Relaxed structures: BaSr4Ca

Films of BaSr4Ca with (110) faces were cut to different thicknesses. Each has the bulk's composition, and bare surfaces. The in-plane lattice was held at the bulk's, and all atoms relaxed.

The (110) surface of BaSr4Ca (P4/mmm), 6.7 Å film, relaxed in r2SCAN (doubtful: the cells may differ in a second way, such as a distortion that only some of them made, so their differences needn't come from the stated change):
12
Lattice="13.9726 0 0 0 6.8804 0 0 0 16.326" pbc="T T F"
Sr 4.831 3.44 5.948
Sr 9.142 3.44 5.948
Ba 0 3.44 6.156
Sr 2.612 0 6.911
Sr 11.361 0 6.911
Ca 6.986 0 7.078
Ca 6.986 3.44 9.248
Sr 2.612 3.44 9.415
Sr 11.361 3.44 9.415
Ba 0 0 10.17
Sr 4.831 0 10.378
Sr 9.142 0 10.378

The (110) surface of BaSr4Ca (P4/mmm), 6.7 Å film, relaxed in PBEsol (doubtful: the cells may differ in a second way, such as a distortion that only some of them made, so their differences needn't come from the stated change):
12
Lattice="13.7068 0 0 0 6.6521 0 0 0 16.326" pbc="T T F"
Ba 0 3.326 6.294
Sr 4.682 3.326 6.37
Sr 9.025 3.326 6.37
Sr 2.382 0 6.78
Sr 11.325 0 6.78
Ca 6.853 0 6.903
Ca 6.853 3.326 9.423
Sr 2.382 3.326 9.546
Sr 11.325 3.326 9.546
Ba 0 0 10.032
Sr 4.682 0 9.956
Sr 9.025 0 9.956

The (110) surface of BaSr4Ca (P4/mmm), 10.0 Å film, relaxed in r2SCAN (doubtful: the cells may differ in a second way, such as a distortion that only some of them made, so their differences needn't come from the stated change):
18
Lattice="13.9726 0 0 0 6.8804 0 0 0 19.6521" pbc="T T F"
Ba 0 3.44 6.293
Sr 2.459 0 6.494
Sr 11.514 0 6.494
Ca 6.986 0 6.642
Sr 4.796 3.44 6.582
Sr 9.176 3.44 6.582
Ba 0 0 9.826
Sr 4.769 0 9.826
Sr 9.204 0 9.826
Sr 2.363 3.44 9.826
Ca 6.986 3.44 9.826
Sr 11.61 3.44 9.826
Ca 6.986 0 13.01
Sr 4.796 3.44 13.07
Sr 9.176 3.44 13.07
Sr 2.459 0 13.158
Sr 11.514 0 13.158
Ba 0 3.44 13.359

The (110) surface of BaSr4Ca (P4/mmm), 10.0 Å film, relaxed in PBEsol (doubtful: the cells may differ in a second way, such as a distortion that only some of them made, so their differences needn't come from the stated change):
18
Lattice="13.7068 0 0 0 6.6521 0 0 0 19.6521" pbc="T T F"
Ba 0 3.326 6.399
Sr 2.392 0 6.572
Sr 11.315 0 6.572
Sr 4.696 3.326 6.666
Sr 9.01 3.326 6.666
Ca 6.853 0 6.753
Ba 0 0 9.826
Sr 4.651 0 9.826
Sr 9.056 0 9.826
Sr 2.3 3.326 9.826
Ca 6.853 3.326 9.826
Sr 11.407 3.326 9.826
Ca 6.853 0 12.899
Sr 4.696 3.326 12.986
Sr 9.01 3.326 12.986
Sr 2.392 0 13.08
Sr 11.315 0 13.08
Ba 0 3.326 13.253
